Relaxed structures: Ta2Nb2AsBi3

Biaxial strain was applied to Ta2Nb2AsBi3 in the (001) plane. Positive strain is tensile. Indices refer to the conventional cell of the ordered crystal (C2). The atoms and the rest of the lattice relaxed, so that the only stress is the imposed one.

Ta2Nb2AsBi3 (C2), -2% biaxial strain in the (001) plane, relaxed in LDA (VASP):
{"group": "C2", "cell": {"a": 5.113, "b": 11.96, "c": 5.252, "beta": 90.26}, "sites": [["As", "2a", 0, 0.577, 0], ["Bi", "2b", 0, 0.0852, 0.5], ["Bi", "4c", 0.2369, 0.3315, 0.2594], ["Nb", "4c", 0.2281, 0.7438, 0.2298], ["Ta", "2a", 0, 0.0067, 0], ["Ta", "2b", 0, 0.5112, 0.5]]}

Ta2Nb2AsBi3 (C2), -1% biaxial strain in the (001) plane, relaxed in LDA (VASP):
{"group": "C2", "cell": {"a": 5.165, "b": 12.082, "c": 5.229, "beta": 90.14}, "sites": [["As", "2a", 0, 0.5772, 0], ["Bi", "2b", 0, 0.0855, 0.5], ["Bi", "4c", 0.2365, 0.3317, 0.2596], ["Nb", "4c", 0.2271, 0.7433, 0.2303], ["Ta", "2a", 0, 0.0061, 0], ["Ta", "2b", 0, 0.5116, 0.5]]}

Ta2Nb2AsBi3 (C2), +1% biaxial strain in the (001) plane, relaxed in LDA (VASP):
{"group": "C2", "cell": {"a": 5.27, "b": 12.326, "c": 5.184, "beta": 90.14}, "sites": [["As", "2a", 0, 0.4223, 0], ["Bi", "2b", 0, 0.9136, 0.5], ["Bi", "4c", 0.2361, 0.6676, 0.74], ["Nb", "4c", 0.2246, 0.2579, 0.7692], ["Ta", "2a", 0, 0.9951, 0], ["Ta", "2b", 0, 0.4875, 0.5]]}

Ta2Nb2AsBi3 (C2), +2% biaxial strain in the (001) plane, relaxed in LDA (VASP):
{"group": "C2", "cell": {"a": 5.322, "b": 12.448, "c": 5.161, "beta": 90.31}, "sites": [["As", "2a", 0, 0.4221, 0], ["Bi", "2b", 0, 0.913, 0.5], ["Bi", "4c", 0.2359, 0.6673, 0.7397], ["Nb", "4c", 0.2232, 0.2586, 0.7691], ["Ta", "2a", 0, 0.9957, 0], ["Ta", "2b", 0, 0.487, 0.5]]}

Ta2Nb2AsBi3 (C2), +2% biaxial strain in the (001) plane, other dimensions held, relaxed in LDA (VASP):
{"group": "C2", "cell": {"a": 5.322, "b": 12.448, "c": 5.206, "beta": 90.02}, "sites": [["As", "2a", 0, 0.578, 0], ["Bi", "2b", 0, 0.0866, 0.5], ["Bi", "4c", 0.2361, 0.3326, 0.26], ["Nb", "4c", 0.2238, 0.7418, 0.2307], ["Ta", "2a", 0, 0.0046, 0], ["Ta", "2b", 0, 0.5126, 0.5]]}
